Crystal record: Ca2LaPt2PdPb3 (Amm2)

This crystal was built from Ca2LaPt2PdSn3 (Amm2) by replacing Sn by Pb.

Structure relaxed by PBEsol in a DFT program. Relaxed separately: the hybrid HSE06, the machine-learned potential PET-OMat-S and r2SCAN.

Computing times, on virtual CPUs of a shared AMD EPYC server
Method | k-points | One run
PBEsol | 8×5×5 | 89 s on 1 CPU
r2SCAN | 8×5×5 | 93 s on 1 CPU
HSE06 | 8×5×5 | 1.8 min on 8 CPUs
PET-OMat-S | n/a | under 1 s on 1 CPU
PBEsol+DMFT (w2dynamics) | 8×6×6 | not given
One run is the wall time to compute the 9-atom cell from scratch, at fixed geometry with those k-points, plus any analysis of its bands, orbitals and charges, which differs between methods. DMFT's k-points and times are for primitive cells, which can have fewer atoms, and one run covers its bands and all the iterations of its loop.

PBEsol: This metal's shear constants change too much with the k-mesh or smearing to give. HSE06 tends to make a metal's bands too wide and its moments too large, so a GGA is often nearer to measurement. The density of states is a broadened average over interpolated bands, and can be 20% or more from the value at the Fermi level itself.

data_Ca2LaPt2PdPb3
_symmetry_space_group_name_H-M 'Amm2'
_symmetry_Int_Tables_number 38
_cell_length_a 4.05
_cell_length_b 13.213
_cell_length_c 7.822
_cell_angle_alpha 90
_cell_angle_beta 90
_cell_angle_gamma 90
loop_
_atom_site_label
_atom_site_fract_x
_atom_site_fract_y
_atom_site_fract_z
Ca1 0 0.2964 0.4996
Pd1 0 0 0.7915
Pb1 0.5 0 0.0449
Pb2 0.5 0.3662 0.1707
La1 0 0 0.3796
Pt1 0.5 0.1618 0.3035

At 0 K, PET-OMat-S finds no imaginary vibration in a supercell of 18 atoms.

Property | PBEsol | HSE06 | PET-OMat-S | r2SCAN
Formation energy (eV/atom) | −0.745 | −0.861 | −0.755 | −0.844
Volume per atom (Å³) | 23.25 | 23.89 | 24.46 | 23.93
Bulk modulus (GPa) | n/a | n/a | 65 | n/a
Density of states at E_F (states/eV per atom) | 0.56 | 0.47 | n/a | 0.54
Highest phonon at Γ (cm⁻¹) | 183 | n/a | 175 | 182

It has no band gap in PBEsol. It has none in HSE06 either. Dynamical mean-field theory (PBEsol+DMFT in w2dynamics; U = 5.1 eV and J = 0.7 eV on Pd d; no 4f states) describes the paramagnet at 600 K. Such results depend on U and J. The paramagnet is a Fermi liquid. It has a mass enhancement of 1.0 and no large unscreened d moment.